Pb5Se5S (C2/m)

This crystal was built from Sn5Se5S (C2/m) by replacing Sn by Pb.

How was it computed?
We optimised the atoms and lattice with plane-wave r2SCAN in VASP, keeping the symmetry. We then ran the hybrid HSE06 (VASP) on the result. For comparison we relaxed it with PBEsol (GPAW) and the machine-learned potential PET-MAD-S 1.6.

Computing times, on virtual CPUs of a shared Intel Xeon server
Method | k-points | One run
r2SCAN (VASP) | 6×6×4 | not given
r2SCAN (GPAW) | 6×6×4 | 6.6 min on 8 CPUs
PBEsol (GPAW) | 6×6×4 | 3.1 min on 6 CPUs
MS-PBEl (VASP) | 6×6×4 | not given
HSE06 (VASP) | 6×6×4 | not given
PET-MAD-S 1.6 | n/a | under 1 s on 1 CPU
One run is the wall time to compute the 11-atom cell from scratch, at fixed geometry with those k-points, plus any analysis of its bands, orbitals and charges, which differs between methods. HSE06 (VASP) takes its exact exchange from every second k-point along each axis.

The formation energy's elemental references include the S8 molecule. HSE06 tends to make a metal's bands too wide and its moments too large, so a GGA is often nearer to measurement. The density of states is a broadened average over interpolated bands, and can be 20% or more from the value at the Fermi level itself.

Where are the atoms?
The crystal is monoclinic (C2/m). Its primitive cell in extended XYZ format, in Å:
11
Lattice="6.7263 -3.0025 0.0028 6.7263 3.0025 0.0028 -2.7507 0 8.0427" pbc="T T T"
S 6.726 0 0.003
Se 5.351 0 4.024
Se 1.399 0 2.669
Se 9.303 0 5.379
Se 0 0 6.767
Se 10.702 0 1.281
Pb 0 0 0
Pb 4.03 0 1.398
Pb 6.671 0 6.651
Pb 2.746 0 5.364
Pb 7.956 0 2.684

What is known of its stability?
At 0 K, PET-MAD-S 1.6 finds no imaginary vibration at the zone centre.

What does the calculation predict?
Property | Method and value
Formation energy (eV/atom) | r2SCAN gives −0.499, PBEsol gives −0.375, PET-MAD-S 1.6 gives −0.535
Volume per atom (Å³) | r2SCAN gives 29.54, PBEsol gives 28.32, PET-MAD-S 1.6 gives 29.86
Bulk modulus (GPa) | PET-MAD-S 1.6 gives 40
Density of states within 0.4 eV of E_F (states/eV per atom) | r2SCAN gives 0.54, HSE06 gives 0.43, PBEsol gives 0.54

It has no band gap in r2SCAN, and the states at the Fermi level are mainly Se p and Pb s. It has none in HSE06 either.